Trigonal MnGeN2 from first principles

This crystal was derived from MnCN2 (R-3m) by replacing C by Ge.

The geometry is from r2SCAN (VASP, 520 eV cutoff) under symmetry constraints. Values from PBEsol (VASP) and the machine-learned potential SevenNet-l3i5 follow a separate relaxation.

Computing times, on virtual CPUs of a shared Intel Xeon server
Method | k-points | One run
r2SCAN (VASP) | 13×13×13 | not given
PBEsol (VASP) | 13×13×13 | not given
MN15-L (VASP) | 13×13×13 | not given
MS2 (VASP) | 13×13×13 | not given
SevenNet-l3i5 | n/a | under 1 s on 1 CPU
PBEsol+DMFT (w2dynamics) | 20×20×20 | 7.7 min on 8 CPUs
One run is the wall time to compute the 8-atom cell from scratch, at fixed geometry with those k-points, plus any analysis of its bands, orbitals and charges, which differs between methods. DMFT's k-points and times are for primitive cells, which can have fewer atoms, and one run covers its bands and all the iterations of its loop.

The cell's proportions changed by 41% as it relaxed. r2SCAN tends to overstate a metal's moments. The formation energy's elemental references include antiferromagnetic fcc Mn. The density of states is a broadened average over interpolated bands, and can be 20% or more from the value at the Fermi level itself. Bulk MnGeN2 was computed with one antiparallel order, which can lower its symmetry. At its relaxed geometry under PBEsol, the parallel order ends about 55 meV per magnetic atom lower, so the moment, gap and stability given are not the ground state's.

Formation energy (eV/atom): r2SCAN gives −0.074, PBEsol gives −0.037, SevenNet-l3i5 gives 0.125
Volume per atom (Å³): r2SCAN gives 10.71, PBEsol gives 10.38, SevenNet-l3i5 gives 11.21
Bulk modulus (GPa): SevenNet-l3i5 gives 110
Density of states within 0.4 eV of E_F (states/eV per atom): r2SCAN gives 0.21, PBEsol gives 0.52

It has no band gap in r2SCAN, and the states at the Fermi level are mainly N p and Mn d. Dynamical mean-field theory (PBEsol+DMFT in w2dynamics; U = 6.8 eV and J = 0.76 eV on Mn d; a static U of 6 eV on N p) describes the paramagnet at 600 K. Such results depend on U and J, and some true Mott insulators stay metals. The paramagnet is a bad metal, in which d electrons of Mn scatter too strongly to form quasiparticles, so it has no mass enhancement. It has unscreened d moments of up to 2.8 μB.

A sample of this composition has been made, with a cell that fits Pna21 (Häusler et al., 2018).

At 0 K, SevenNet-l3i5 finds it unstable, with imaginary vibration at the zone centre (down to 155i cm⁻¹).

The crystal is trigonal (R-3m). Its 8-atom cell in extended XYZ format, in Å:
8
Lattice="1.4555 2.521 0 -1.4555 2.521 0 -1.4555 -0.8403 11.6803" pbc="T T T"
Ge 0 1.681 2.92
Ge -1.456 2.521 8.76
N 0 1.681 1.023
N 0 1.681 4.817
N -1.456 2.521 6.864
N -1.456 2.521 10.657
Mn 0 0 0
Mn -1.456 0.84 5.84